Relaxed structures: CsNa2Sb

In CsNa2Sb, every Sb atom was replaced by As or Bi. Each began in the structure of CsNa2Sb, and the atoms and the lattice relaxed within its symmetry.

CsNa2Sb (Fm-3m), relaxed in HSE06 (VASP):
{"group": "Fm-3m", "cell": {"a": 8.069}, "sites": [["Cs", "4a", 0, 0, 0], ["Na", "8c", 0.25, 0.25, 0.25], ["Sb", "4b", 0, 0, 0.5]]}

CsNa2Sb (Fm-3m), relaxed in r2SCAN (VASP):
{"group": "Fm-3m", "cell": {"a": 8.063}, "sites": [["Cs", "4a", 0, 0, 0], ["Na", "8c", 0.25, 0.25, 0.25], ["Sb", "4b", 0, 0, 0.5]]}

CsNa2Sb (Fm-3m), relaxed in SOGGA (VASP):
{"group": "Fm-3m", "cell": {"a": 7.96}, "sites": [["Cs", "4a", 0, 0, 0], ["Na", "8c", 0.25, 0.25, 0.25], ["Sb", "4b", 0, 0, 0.5]]}

CsNa2Sb (Fm-3m), relaxed in AM05 (Quantum ESPRESSO):
{"group": "Fm-3m", "cell": {"a": 8.045}, "sites": [["Cs", "4a", 0, 0, 0], ["Na", "8c", 0.25, 0.25, 0.25], ["Sb", "4b", 0, 0, 0.5]]}

CsNa2Sb (Fm-3m), relaxed in SCAN (GPAW):
{"group": "Fm-3m", "cell": {"a": 8.048}, "sites": [["Cs", "4a", 0, 0, 0], ["Na", "8c", 0.25, 0.25, 0.25], ["Sb", "4b", 0, 0, 0.5]]}

CsNa2As (Fm-3m), unstable to distortion according to a learned potential, relaxed in HSE06 (VASP):
{"group": "Fm-3m", "cell": {"a": 7.725}, "sites": [["As", "4b", 0, 0, 0.5], ["Cs", "4a", 0, 0, 0], ["Na", "8c", 0.25, 0.25, 0.25]]}

CsNa2As (Fm-3m), unstable to distortion according to a learned potential, relaxed in r2SCAN (VASP):
{"group": "Fm-3m", "cell": {"a": 7.698}, "sites": [["As", "4b", 0, 0, 0.5], ["Cs", "4a", 0, 0, 0], ["Na", "8c", 0.25, 0.25, 0.25]]}

CsNa2As (Fm-3m), unstable to distortion according to a learned potential, relaxed in SOGGA (VASP):
{"group": "Fm-3m", "cell": {"a": 7.636}, "sites": [["As", "4b", 0, 0, 0.5], ["Cs", "4a", 0, 0, 0], ["Na", "8c", 0.25, 0.25, 0.25]]}

CsNa2As (Fm-3m), unstable to distortion according to a learned potential, relaxed in AM05 (Quantum ESPRESSO):
{"group": "Fm-3m", "cell": {"a": 7.73}, "sites": [["As", "4b", 0, 0, 0.5], ["Cs", "4a", 0, 0, 0], ["Na", "8c", 0.25, 0.25, 0.25]]}

CsNa2As (Fm-3m), unstable to distortion according to a learned potential, relaxed in SCAN (GPAW):
{"group": "Fm-3m", "cell": {"a": 7.702}, "sites": [["As", "4b", 0, 0, 0.5], ["Cs", "4a", 0, 0, 0], ["Na", "8c", 0.25, 0.25, 0.25]]}

CsNa2Bi (Fm-3m), relaxed in HSE06 (VASP):
{"group": "Fm-3m", "cell": {"a": 8.212}, "sites": [["Bi", "4b", 0, 0, 0.5], ["Cs", "4a", 0, 0, 0], ["Na", "8c", 0.25, 0.25, 0.25]]}

CsNa2Bi (Fm-3m), relaxed in SOGGA (VASP):
{"group": "Fm-3m", "cell": {"a": 8.098}, "sites": [["Bi", "4b", 0, 0, 0.5], ["Cs", "4a", 0, 0, 0], ["Na", "8c", 0.25, 0.25, 0.25]]}

CsNa2Bi (Fm-3m), relaxed in AM05 (Quantum ESPRESSO):
{"group": "Fm-3m", "cell": {"a": 8.198}, "sites": [["Bi", "4b", 0, 0, 0.5], ["Cs", "4a", 0, 0, 0], ["Na", "8c", 0.25, 0.25, 0.25]]}

CsNa2Bi (Fm-3m), relaxed in SCAN (GPAW):
{"group": "Fm-3m", "cell": {"a": 8.186}, "sites": [["Bi", "4b", 0, 0, 0.5], ["Cs", "4a", 0, 0, 0], ["Na", "8c", 0.25, 0.25, 0.25]]}

CsNa2Bi (Fm-3m), held on the lattice of CsNa2Sb, relaxed in HSE06 (VASP):
{"group": "Fm-3m", "cell": {"a": 8.069}, "sites": [["Bi", "4b", 0, 0, 0.5], ["Cs", "4a", 0, 0, 0], ["Na", "8c", 0.25, 0.25, 0.25]]}

CsNa2Bi (Fm-3m), held on the lattice of CsNa2Sb, relaxed in r2SCAN (VASP):
{"group": "Fm-3m", "cell": {"a": 8.063}, "sites": [["Bi", "4b", 0, 0, 0.5], ["Cs", "4a", 0, 0, 0], ["Na", "8c", 0.25, 0.25, 0.25]]}

CsNa2Bi (Fm-3m), held on the lattice of CsNa2Sb, relaxed in SOGGA (VASP):
{"group": "Fm-3m", "cell": {"a": 7.96}, "sites": [["Bi", "4b", 0, 0, 0.5], ["Cs", "4a", 0, 0, 0], ["Na", "8c", 0.25, 0.25, 0.25]]}

CsNa2Bi (Fm-3m), held on the lattice of CsNa2Sb, relaxed in AM05 (Quantum ESPRESSO):
{"group": "Fm-3m", "cell": {"a": 8.045}, "sites": [["Bi", "4b", 0, 0, 0.5], ["Cs", "4a", 0, 0, 0], ["Na", "8c", 0.25, 0.25, 0.25]]}

CsNa2Bi (Fm-3m), held on the lattice of CsNa2Sb, relaxed in SCAN (GPAW):
{"group": "Fm-3m", "cell": {"a": 8.048}, "sites": [["Bi", "4b", 0, 0, 0.5], ["Cs", "4a", 0, 0, 0], ["Na", "8c", 0.25, 0.25, 0.25]]}
